Relaxed structures: Al2O3

Biaxial strain was applied to Al2O3 in the (0001) plane. Positive strain is tensile. The atoms and the rest of the lattice relaxed, so that the only stress is the imposed one.

Al2O3 (R-3), -0.8% biaxial strain in the (0001) plane, relaxed in PBEsol (GPAW):
{"group": "R-3", "cell": {"a": 4.794, "c": 13.54}, "sites": [["Al", "3a", 0, 0, 0], ["Al", "3b", 0, 0, 0.5], ["Al", "6c", 0, 0, 0.3073], ["O", "18f", 0.0131, 0.3132, 0.5916]]}

Al2O3 (R-3), +0.8% biaxial strain in the (0001) plane, relaxed in PBEsol (GPAW):
{"group": "R-3", "cell": {"a": 4.871, "c": 13.44}, "sites": [["Al", "3a", 0, 0, 0], ["Al", "3b", 0, 0, 0.5], ["Al", "6c", 0, 0, 0.3062], ["O", "18f", 0.0126, 0.7008, 0.5918]]}

Al2O3 (R-3), +1.6% biaxial strain in the (0001) plane, relaxed in PBEsol (GPAW):
{"group": "R-3", "cell": {"a": 4.91, "c": 13.392}, "sites": [["Al", "3a", 0, 0, 0], ["Al", "3b", 0, 0, 0.5], ["Al", "6c", 0, 0, 0.3056], ["O", "18f", 0.0123, 0.3112, 0.5919]]}

Al2O3 (R-3), +1.6% biaxial strain in the (0001) plane, other dimensions held, relaxed in PBEsol (GPAW):
{"group": "R-3", "cell": {"a": 4.91, "c": 13.489}, "sites": [["Al", "3a", 0, 0, 0], ["Al", "3b", 0, 0, 0.5], ["Al", "6c", 0, 0, 0.3063], ["O", "18f", 0.0121, 0.3109, 0.5922]]}
